Relaxed structures: HfTiSi2O8

One point defect at a time was put into HfTiSi2O8: Si vacancy (site 1 of 2); Ti-on-Si antisite (site 2 of 2); Hf-on-Si antisite (site 2 of 2). The perfect cell has 36 atoms. Its lattice was held, and the atoms relaxed.

A neutral Si vacancy (site 1 of 2) in HfTiSi2O8 (I-4m2), 36-atom cell, spin-polarized, relaxed in PBE (Quantum ESPRESSO):
35
Lattice="-6.5135 0 0 0 6.5135 0 3.2568 3.2568 -8.9443" pbc="T T T"
O -3.257 8.1 -8.845
O -1.236 3.316 -8.582
O 1.236 3.316 -8.582
O -1.196 6.483 -7.848
O 1.196 6.483 -7.848
Si 0 3.269 -7.493
Hf -3.257 6.398 -7.44
O -3.257 4.316 -7.117
O -3.257 8.33 -6.738
O 0 4.488 -6.389
O 0 8.525 -6.432
Ti 0 6.47 -5.977
Si -3.257 3.217 -5.932
O -2.005 6.363 -5.545
O 2.005 6.363 -5.545
O -4.477 3.309 -4.864
O -2.036 3.309 -4.864
Hf 0 3.217 -4.462
Si -3.257 6.453 -4.478
O 0 7.653 -4.178
O 0 5.271 -4.081
O -3.257 7.726 -3.452
O -3.257 5.259 -3.356
Si 0 6.496 -3.031
Ti -3.257 3.232 -2.933
O -5.17 3.224 -2.741
O -1.344 3.224 -2.741
O -5.327 6.572 -1.918
O -1.187 6.572 -1.918
Hf -3.257 6.507 -1.523
O -3.257 2.075 -1.148
O -3.257 4.461 -1.085
O 0 2.167 -0.411
Ti 0 0.444 -0.219
Si -3.257 3.25 -0.01

A neutral Ti-on-Si antisite (site 2 of 2) in HfTiSi2O8 (I-4m2), 36-atom cell, relaxed in PBE (Quantum ESPRESSO):
{"group": "I-4m2", "cell": {"a": 6.514, "c": 17.889}, "sites": [["Hf", "2c", 0, 0.5, 0.25], ["Hf", "4f", 0, 0.5, 0.5874], ["O", "8i", 0, 0.1825, 0.6052], ["O", "8i", 0, 0.1831, 0.2711], ["O", "8i", 0, 0.1907, 0.9298], ["O", "8i", 0, 0.3089, 0.8082], ["O", "8i", 0, 0.3101, 0.4777], ["O", "8i", 0, 0.3104, 0.1436], ["Si", "2d", 0, 0.5, 0.75], ["Si", "4e", 0, 0, 0.333], ["Si", "4f", 0, 0.5, 0.083], ["Ti", "2a", 0, 0, 0], ["Ti", "2b", 0, 0, 0.5], ["Ti", "4e", 0, 0, 0.1683]]}

A neutral Hf-on-Si antisite (site 2 of 2) in HfTiSi2O8 (I-4m2), 36-atom cell, relaxed in PBE (Quantum ESPRESSO):
36
Lattice="-6.5135 0 0 0 6.5135 0 3.2568 3.2568 -8.9443" pbc="T T T"
Si 0.004 6.513 -8.943
Ti 3.167 9.706 -8.885
O -1.306 3.327 -8.527
O 1.201 3.378 -8.402
O -1.187 6.484 -7.84
O 1.204 6.543 -7.839
Si -0.091 3.343 -7.455
Hf -3.231 6.482 -7.455
O -3.232 4.439 -7.069
O -3.292 8.561 -7.071
O -0.126 8.564 -6.508
O -0.075 4.558 -6.382
Si -3.261 3.248 -5.967
Ti 0.059 6.598 -6.025
O -4.423 6.463 -5.595
O -1.956 6.545 -5.503
O -2.078 3.22 -4.854
O -4.443 3.303 -4.864
Hf -0.012 3.34 -4.586
Si -3.233 6.483 -4.472
O 0.294 7.856 -4.447
O 0.068 5.33 -4.197
O -3.218 5.241 -3.389
O -3.166 7.698 -3.357
Ti -3.283 3.277 -2.983
Hf -0.23 6.739 -2.983
O -5.246 3.212 -2.577
O -1.189 3.161 -2.609
O -5.335 6.441 -1.769
Si 0.026 3.228 -1.493
O -1.348 6.214 -1.518
Hf -3.345 6.52 -1.379
O -3.226 2.072 -1.111
O -3.308 4.437 -1.101
O -0.037 1.951 -0.462
O 0.045 4.417 -0.37
